Relaxed structures: Co2Si

In Co2Si, every Co atom was replaced by Ni, Ru or Pt. Each began in the structure of Co2Si, and the atoms and the lattice relaxed within its symmetry.

Ni2Si (Pnma), relaxed in PBEsol:
{"group": "Pnma", "cell": {"a": 4.916, "b": 3.698, "c": 7.007}, "sites": [["Ni", "4c", 0.0422, 0.25, 0.7923], ["Ni", "4c", 0.1716, 0.25, 0.4396], ["Si", "4c", 0.2083, 0.25, 0.1132]]}

Pt2Si (Pnma), relaxed in PBEsol:
{"group": "Pnma", "cell": {"a": 6.431, "b": 3.654, "c": 7.382}, "sites": [["Pt", "4c", 0.0334, 0.25, 0.8506], ["Pt", "4c", 0.1298, 0.25, 0.4153], ["Si", "4c", 0.248, 0.75, 0.6188]]}

Pt2Si (Pnma), held on the lattice of Co2Si, relaxed in PBEsol:
{"group": "Pnma", "cell": {"a": 4.807, "b": 3.67, "c": 6.972}, "sites": [["Pt", "4c", 0.0396, 0.25, 0.8026], ["Pt", "4c", 0.1602, 0.25, 0.434], ["Si", "4c", 0.1973, 0.25, 0.1108]]}
